Relaxed structures: Na2H4AlO4Cl

One point defect at a time was put into Na2H4AlO4Cl: Na vacancy; Al vacancy; Cl interstitial. The perfect cell has 48 atoms. Its lattice was held, and the atoms relaxed.

Na2H4AlO4Cl (P4/nmm), relaxed in PBEsol:
{"group": "P4/nmm", "origin": 2, "cell": {"a": 7.554, "c": 4.952}, "sites": [["Al", "2b", 0.25, 0.75, 0.5], ["Cl", "2c", 0.25, 0.25, 0.2855], ["H", "8i", 0.0427, 0.25, 0.6021], ["Na", "4d", 0, 0, 0], ["O", "8i", 0.0634, 0.75, 0.2825]]}

A neutral Na vacancy in Na2H4AlO4Cl (P4/nmm), 48-atom cell, spin-polarized, relaxed in PBEsol:
{"group": "C2/m", "cell": {"a": 14.568, "b": 10.683, "c": 9.904, "beta": 132.83}, "sites": [["Al", "8j", 0.0022, 0.2521, 0.7526], ["Cl", "4i", 0.2424, 0.5, 0.3915], ["Cl", "4i", 0.2495, 0.5, 0.892], ["H", "8j", 0.144, 0.3981, 0.4448], ["H", "8j", 0.144, 0.1029, 0.3476], ["H", "8j", 0.1488, 0.1024, 0.8489], ["H", "8j", 0.1489, 0.3964, 0.9528], ["Na", "2a", 0, 0, 0], ["Na", "2b", 0, 0.5, 0], ["Na", "2d", 0, 0.5, 0.5], ["Na", "8j", 0.2491, 0.2447, 0.7412], ["O", "8j", 0.0909, 0.1552, 0.2358], ["O", "8j", 0.0913, 0.3441, 0.4498], ["O", "8j", 0.0927, 0.3465, 0.9543], ["O", "8j", 0.1075, 0.1684, 0.7547]]}

A neutral Na vacancy in Na2H4AlO4Cl (P4/nmm), 48-atom cell, spin-polarized, relaxed in r2SCAN:
{"group": "C2/m", "cell": {"a": 14.585, "b": 10.619, "c": 9.998, "beta": 133.27}, "sites": [["Al", "8j", 0.0021, 0.2523, 0.7518], ["Cl", "4i", 0.2406, 0.5, 0.3789], ["Cl", "4i", 0.2488, 0, 0.1163], ["H", "8j", 0.1434, 0.1026, 0.3458], ["H", "8j", 0.144, 0.398, 0.4474], ["H", "8j", 0.1462, 0.1009, 0.841], ["H", "8j", 0.15, 0.3949, 0.9574], ["Na", "2a", 0, 0, 0], ["Na", "2b", 0, 0.5, 0], ["Na", "2d", 0, 0.5, 0.5], ["Na", "8j", 0.2498, 0.2536, 0.2576], ["O", "8j", 0.0904, 0.1553, 0.237], ["O", "8j", 0.091, 0.3444, 0.4492], ["O", "8j", 0.0922, 0.3456, 0.9532], ["O", "8j", 0.1071, 0.1693, 0.7535]]}

A neutral Al vacancy in Na2H4AlO4Cl (P4/nmm), 48-atom cell, spin-polarized, relaxed in PBEsol:
47
Lattice="7.5542 0 4.9522 0 7.5542 4.9522 -7.5542 0 4.9522" pbc="T T T"
O -1.567 0.166 1.417
H -2.346 0.037 2.009
H -0.896 0.478 2.097
Cl 3.789 0.028 3.607
O -0.193 0.641 3.653
Na -1.901 1.838 5.014
Na 1.87 1.857 4.999
Na 1.908 5.544 4.968
Na -5.751 1.926 5.053
Na -1.812 5.633 5.052
Cl 0.004 3.683 6.334
O 1.412 0.022 6.439
O -3.772 2.358 6.374
O 3.723 2.389 6.392
O -3.792 5.202 6.373
O 3.824 5.172 6.392
O 1.555 7.392 6.374
H 3.755 1.577 6.941
H 3.792 5.985 6.94
H 2.203 0.031 7.025
H -3.757 1.57 6.964
H -3.807 5.99 6.962
H 2.334 7.522 6.966
H 0.885 7.078 7.055
Al -3.781 3.78 7.435
Al -0.004 0.003 7.508
Al 3.773 3.781 7.491
H -6.009 3.699 7.918
H -1.554 3.862 7.916
H 0 2.212 7.981
H 5.997 3.715 7.968
H 1.548 3.844 7.967
O -5.207 3.702 8.492
O 5.2 3.711 8.548
O 2.345 3.85 8.547
O -2.355 3.859 8.491
O -0.017 1.423 8.572
O 0.172 6.912 8.605
Cl -3.8 7.533 8.558
Na -1.916 2.017 9.919
Na -1.875 5.706 9.95
Na 1.891 5.721 9.966
Cl -0.012 3.876 11.287
O -1.423 7.539 11.394
H -2.213 7.529 11.98
H -0.007 5.349 12.934
O 0.01 6.137 13.524

A neutral Cl interstitial in Na2H4AlO4Cl (P4/nmm), 48-atom cell, spin-polarized, relaxed in PBEsol:
49
Lattice="7.5542 0 4.9522 0 7.5542 4.9522 -7.5542 0 4.9522" pbc="T T T"
O -1.368 0.041 1.35
O 1.459 0.04 1.35
H -2.168 0.037 1.919
H 2.259 0.037 1.919
Al 0.046 0.067 2.418
H 0.042 2.278 2.948
O 0.045 1.473 3.505
Cl -3.731 0 3.55
Cl 3.823 0 3.55
Na -1.848 1.866 4.985
Na 1.939 1.867 4.985
Na -1.848 5.688 4.985
Cl 0.044 3.777 6.159
O -3.662 2.334 6.397
O 3.754 2.334 6.396
O -3.662 5.221 6.397
O 3.754 5.221 6.396
H -3.731 1.553 6.991
H 3.822 1.553 6.99
H -3.731 6.001 6.991
H 3.822 6.001 6.99
Al -3.62 3.777 7.437
Al 3.711 3.777 7.436
H -1.362 3.777 7.768
H 1.453 3.777 7.765
H 0.046 2.148 7.917
H 0.046 5.406 7.917
H -5.664 3.777 8.285
H 5.754 3.777 8.287
O -2.128 3.777 8.382
O 2.218 3.777 8.379
O 0.046 1.332 8.458
O 0.046 6.222 8.458
O -4.812 3.777 8.77
O 4.901 3.777 8.771
Na -1.954 1.792 9.736
Na 2.046 1.791 9.735
Na -1.954 5.762 9.736
Na 2.046 5.763 9.735
Na -5.615 5.687 9.937
Cl -1.172 3.777 11.298
Cl 1.267 3.777 11.293
O -1.368 7.513 11.254
O 1.459 7.514 11.254
H -2.168 7.517 11.824
H 2.259 7.517 11.823
Al 0.046 7.488 12.322
H 0.042 5.276 12.852
O 0.045 6.081 13.409

A neutral Cl interstitial in Na2H4AlO4Cl (P4/nmm), 48-atom cell, spin-polarized, relaxed in r2SCAN:
49
Lattice="7.509 0 4.9991 0 7.509 4.9991 -7.509 0 4.9991" pbc="T T T"
O -1.351 0.041 1.367
O 1.442 0.041 1.367
H -2.153 0.037 1.906
H 2.244 0.037 1.906
Al 0.045 0.063 2.444
H 0.045 2.263 3.014
O 0.045 1.453 3.537
Cl -3.709 0 3.671
Cl 3.8 0 3.671
Na -5.471 1.778 4.833
Na -1.838 1.847 5.018
Na 1.929 1.848 5.018
Na -1.838 5.662 5.018
Cl 0.045 3.754 6.096
O -3.612 2.322 6.463
O 3.703 2.322 6.463
O -3.612 5.187 6.463
O 3.703 5.187 6.463
H -3.686 1.547 7.037
H 3.776 1.547 7.037
H -3.686 5.962 7.037
H 3.776 5.962 7.037
Al -3.565 3.754 7.503
Al 3.655 3.754 7.503
H -1.326 3.754 7.837
H 1.417 3.754 7.835
H 0.046 2.136 8.044
H 0.046 5.373 8.044
H -5.604 3.754 8.399
O -2.079 3.754 8.443
O 2.169 3.754 8.442
H 5.694 3.754 8.403
O 0.045 1.313 8.547
O 0.045 6.196 8.547
O -4.744 3.754 8.836
O 4.832 3.754 8.837
Na -1.947 1.778 9.833
Na -1.947 5.731 9.833
Na 2.038 5.731 9.832
Na -5.58 5.661 10.017
Cl -1.172 3.754 11.383
Cl 1.262 3.754 11.38
O -1.351 7.468 11.365
O 1.442 7.468 11.365
H -2.153 7.472 11.905
H 2.244 7.472 11.904
Al 0.045 7.446 12.442
H 0.045 5.246 13.012
O 0.045 6.056 13.535
